Relaxed structures: SrCa2LaIr

The amount of Sc in SrCa2LaIr was varied, by putting it in place of one Sr atom in cells of 30 and 20 atoms. In each cell the atoms and the lattice relaxed.

SrCa2LaIr (P4/mmm), relaxed in HSE06:
{"group": "P4/mmm", "cell": {"a": 5.813, "c": 5.53}, "sites": [["Ca", "2e", 0, 0.5, 0.5], ["Ir", "1d", 0.5, 0.5, 0.5], ["La", "1c", 0.5, 0.5, 0], ["Sr", "1a", 0, 0, 0]]}

Sc substituting for Sr in SrCa2LaIr (P4/mmm), 16.7% Sc, relaxed in r2SCAN:
{"group": "C2/m", "cell": {"a": 15.943, "b": 11.511, "c": 12.402, "beta": 106.1}, "sites": [["Ca", "4f", 0.25, 0.25, 0.5], ["Ca", "4i", 0.0798, 0, 0.3242], ["Ca", "4i", 0.084, 0.5, 0.3338], ["Ca", "4i", 0.2433, 0, 0.9952], ["Ca", "8j", 0.0817, 0.2395, 0.8371], ["Ir", "4e", 0.25, 0.25, 0], ["Ir", "8j", 0.0831, 0.2505, 0.3342], ["La", "4h", 0, 0.2525, 0.5], ["La", "8j", 0.1607, 0.2393, 0.1603], ["Sc", "2a", 0, 0, 0], ["Sr", "2b", 0, 0.5, 0], ["Sr", "4i", 0.165, 0.5, 0.6734], ["Sr", "4i", 0.1685, 0, 0.6636]]}

Sc substituting for Sr in SrCa2LaIr (P4/mmm), 16.7% Sc, relaxed in PBEsol:
{"group": "C2/m", "cell": {"a": 15.753, "b": 11.333, "c": 12.28, "beta": 106.45}, "sites": [["Ca", "4f", 0.25, 0.25, 0.5], ["Ca", "4i", 0.0788, 0, 0.3247], ["Ca", "4i", 0.0828, 0.5, 0.3331], ["Ca", "4i", 0.2439, 0, 0.9958], ["Ca", "8j", 0.0821, 0.2399, 0.8364], ["Ir", "4e", 0.25, 0.25, 0], ["Ir", "8j", 0.0832, 0.2505, 0.3341], ["La", "4h", 0, 0.2509, 0.5], ["La", "8j", 0.1601, 0.2388, 0.1598], ["Sc", "2a", 0, 0, 0], ["Sr", "2b", 0, 0.5, 0], ["Sr", "4i", 0.166, 0.5, 0.6715], ["Sr", "4i", 0.1707, 0, 0.6648]]}

Sc substituting for Sr in SrCa2LaIr (P4/mmm), 16.7% Sc, relaxed in HSE06:
{"group": "C2/m", "cell": {"a": 15.973, "b": 11.542, "c": 12.428, "beta": 106.03}, "sites": [["Ca", "4f", 0.25, 0.25, 0.5], ["Ca", "4i", 0.0786, 0, 0.3255], ["Ca", "4i", 0.083, 0.5, 0.3341], ["Ca", "4i", 0.2436, 0, 0.9948], ["Ca", "8j", 0.0822, 0.2397, 0.8362], ["Ir", "4e", 0.25, 0.25, 0], ["Ir", "8j", 0.0832, 0.2505, 0.3338], ["La", "4h", 0, 0.253, 0.5], ["La", "8j", 0.1591, 0.2366, 0.1587], ["Sc", "2a", 0, 0, 0], ["Sr", "2b", 0, 0.5, 0], ["Sr", "4i", 0.1664, 0.5, 0.6734], ["Sr", "4i", 0.1699, 0, 0.6645]]}

Sc substituting for Sr in SrCa2LaIr (P4/mmm), 25% Sc, relaxed in r2SCAN:
{"group": "I4/mmm", "cell": {"a": 11.472, "c": 10.984}, "sites": [["Ca", "16n", 0, 0.2417, 0.2465], ["Ir", "8f", 0.25, 0.25, 0.25], ["La", "8h", 0.2381, 0.2381, 0], ["Sc", "2a", 0, 0, 0], ["Sr", "2b", 0, 0, 0.5], ["Sr", "4c", 0, 0.5, 0]]}

Sc substituting for Sr in SrCa2LaIr (P4/mmm), 25% Sc, relaxed in PBEsol:
{"group": "I4/mmm", "cell": {"a": 11.298, "c": 10.894}, "sites": [["Ca", "16n", 0, 0.242, 0.2468], ["Ir", "8f", 0.25, 0.25, 0.25], ["La", "8h", 0.2385, 0.2385, 0], ["Sc", "2a", 0, 0, 0], ["Sr", "2b", 0, 0, 0.5], ["Sr", "4c", 0, 0.5, 0]]}

Sc substituting for Sr in SrCa2LaIr (P4/mmm), 25% Sc, relaxed in HSE06:
{"group": "I4/mmm", "cell": {"a": 11.498, "c": 11.002}, "sites": [["Ca", "16n", 0, 0.2417, 0.2475], ["Ir", "8f", 0.25, 0.25, 0.25], ["La", "8h", 0.2361, 0.2361, 0], ["Sc", "2a", 0, 0, 0], ["Sr", "2b", 0, 0, 0.5], ["Sr", "4c", 0, 0.5, 0]]}
